Relaxed structures: Hg4SSe2Te

In Hg4SSe2Te, every Hg atom was replaced by Mg, Zn or Pb. Each began in the structure of Hg4SSe2Te, and the atoms and the lattice relaxed within its symmetry.

Pb4SSe2Te (P3m1), held on the lattice of Hg4SSe2Te, relaxed in PBEsol:
{"group": "P3m1", "cell": {"a": 4.353, "c": 14.289}, "sites": [["Pb", "1a", 0, 0, 0.3033], ["Pb", "1a", 0, 0, 0.724], ["Pb", "1c", "2/3", "1/3", 0.455], ["Pb", "1c", "2/3", "1/3", 0.9907], ["S", "1a", 0, 0, 0.514], ["Se", "1a", 0, 0, 0.9182], ["Se", "1c", "2/3", "1/3", 0.6534], ["Te", "1c", "2/3", "1/3", 0.193]]}
